Orthorhombic HfSnSi2O8 from first principles

This crystal was derived from GeSiO4 (Cmmm; itself made from SiO2 by substitution) by replacing 50% of the Ge by Sn in an ordered pattern, then replacing Ge by Hf.

VASP relaxed the cell in PBEsol, with PBE PAW potentials (O, Si, Sn_d, Hf_pv), a 520 eV cutoff, Gaussian smearing of 0.02 eV. That geometry also served for the hybrid PBE0@PBE (GPAW) and revTPSS (VASP). A copy was also relaxed with the machine-learned potential SevenNet-0.

Computing times, on virtual CPUs of a shared server
Method | k-points | One run
PBEsol (VASP) | 6×6×6 | not given
revTPSS (VASP) | 6×6×6 | not given
PBE0@PBE (GPAW) | 4×4×4 | 7.4 min on 4 CPUs
SevenNet-0 | n/a | under 1 s on 1 CPU
One run is the wall time to compute the 12-atom cell from scratch, at fixed geometry with those k-points, plus any analysis of its bands, orbitals and charges, which differs between methods.

The crystal is orthorhombic (Immm). Its primitive cell in fractional coordinates:
a, b, c = 5.397, 5.397, 5.397 Å; α, β, γ = 71.86°, 73.62°, 113.99°
O 0.1787 0.5 0.3213
O 0.6777 0 0.3223
O 0.7481 0.9699 0.7782
O 0.2519 0.4736 0.7782
O 0.8213 0.5 0.6787
O 0.3223 0 0.6777
O 0.7481 0.5264 0.2218
O 0.2519 0.0301 0.2218
Si 0.7542 0.2542 0.5
Si 0.2458 0.7458 0.5
Sn 0 0 0
Hf 0.5 0.5 0

Hf has 6 O at 2.03 to 2.08 Å; Si has 6 O at 1.76 to 1.89 Å; Sn has 6 O at 2.04 to 2.08 Å.

Property | Method and value
Band gap (eV) | PBEsol gives 2.52, PBE0@PBE gives 5.18, revTPSS gives 2.73
Formation energy (eV/atom) | PBEsol gives −2.609, SevenNet-0 gives −2.491
Volume per atom (Å³) | PBEsol gives 10.03, SevenNet-0 gives 10.24
Bulk modulus (GPa) | SevenNet-0 gives 245
Harmonic-mean electron mass (m_e) | PBEsol gives 0.344
Harmonic-mean hole mass (m_e) | PBEsol gives 1.54

In PBEsol the gap is direct; the valence edge is mainly O p; the conduction edge is mainly Sn s and O s.

At 0 K, SevenNet-0 finds no imaginary vibration at the zone centre.